Relaxed structures: TiNb2Si2

Films of TiNb2Si2 were cut with (100) or (101) faces. Each has the bulk's composition, and bare surfaces. Indices refer to the conventional cell of the ordered crystal (P4/mbm). The in-plane lattice was held at the bulk's, and all atoms relaxed.

The (100) surface of TiNb2Si2 (P4/mbm), 10.0 Å film, relaxed in r2SCAN:
15
Lattice="6.6671 0 0 0 3.4938 0 0 0 21.919" pbc="T T F"
Si 2.528 0 6.706
Nb 4.56 1.747 6.664
Ti 6.664 0 7.609
Si 4.18 0 8.478
Nb 2.224 1.747 8.8
Nb 5.527 1.747 9.818
Si 0.843 0 10.097
Ti 3.334 0 10.96
Si 5.824 0 11.822
Nb 1.14 1.747 12.101
Nb 4.444 1.747 13.119
Si 2.487 0 13.441
Ti 0.003 0 14.31
Si 4.139 0 15.213
Nb 2.108 1.747 15.255

The (100) surface of TiNb2Si2 (P4/mbm), 10.0 Å film, relaxed in PBEsol:
15
Lattice="6.6361 0 0 0 3.4686 0 0 0 21.919" pbc="T T F"
Si 2.522 0 6.71
Nb 4.56 1.734 6.693
Ti 6.633 0 7.631
Si 4.162 0 8.496
Nb 2.213 1.734 8.804
Nb 5.504 1.734 9.824
Si 0.844 0 10.097
Ti 3.318 0 10.96
Si 5.792 0 11.822
Nb 1.132 1.734 12.095
Nb 4.424 1.734 13.115
Si 2.474 0 13.423
Ti 0.003 0 14.288
Si 4.114 0 15.209
Nb 2.076 1.734 15.226

The (101) surface of TiNb2Si2 (P4/mbm), 9.2 Å film, relaxed in r2SCAN:
30
Lattice="6.6671 0 0 0 7.5271 0 0 0 21.7422" pbc="T T F"
Si 0.869 2.114 6.596
Nb 4.584 5.885 6.7
Ti 3.349 2.902 7.16
Si 5.847 3.688 7.231
Nb 2.255 0.256 7.66
Nb 5.495 1.108 8.026
Si 2.437 5.18 7.989
Ti 6.612 5.885 8.591
Si 4.146 6.653 9.012
Nb 1.144 3.203 9.069
Nb 4.472 4.073 9.566
Si 0.823 0.593 9.691
Ti 3.321 1.348 10.097
Si 5.814 2.087 10.472
Nb 2.169 6.098 10.624
Nb 5.503 7.068 11.119
Si 2.48 3.551 11.27
Ti 6.655 4.29 11.645
Si 4.156 5.046 12.051
Nb 1.138 1.565 12.176
Nb 4.478 2.435 12.673
Si 0.813 6.513 12.73
Ti 3.279 7.281 13.151
Nb 2.161 4.531 13.716
Si 5.77 0.458 13.753
Nb 5.589 5.383 14.083
Si 2.514 1.95 14.511
Ti 0.015 2.736 14.583
Nb 1.251 7.28 15.042
Si 4.203 3.525 15.146

The (101) surface of TiNb2Si2 (P4/mbm), 9.2 Å film, relaxed in PBEsol:
30
Lattice="6.6361 0 0 0 7.4879 0 0 0 21.7422" pbc="T T F"
Si 0.868 2.095 6.627
Nb 4.561 5.856 6.73
Ti 3.339 2.868 7.18
Si 5.823 3.678 7.268
Nb 2.253 0.251 7.682
Si 2.415 5.14 7.989
Nb 5.464 1.102 8.051
Ti 6.585 5.858 8.604
Si 4.13 6.615 9.033
Nb 1.139 3.183 9.085
Nb 4.448 4.05 9.57
Si 0.821 0.586 9.701
Ti 3.304 1.34 10.103
Si 5.783 2.082 10.478
Nb 2.156 6.061 10.617
Nb 5.474 7.036 11.125
Si 2.465 3.527 11.264
Ti 6.622 4.269 11.639
Si 4.139 5.024 12.041
Nb 1.13 1.559 12.173
Nb 4.457 2.427 12.657
Si 0.812 6.482 12.709
Ti 3.267 7.239 13.138
Nb 2.146 4.507 13.691
Si 5.734 0.469 13.753
Nb 5.571 5.358 14.06
Si 2.505 1.931 14.474
Ti 0.021 2.741 14.562
Nb 1.243 7.241 15.012
Si 4.186 3.514 15.115
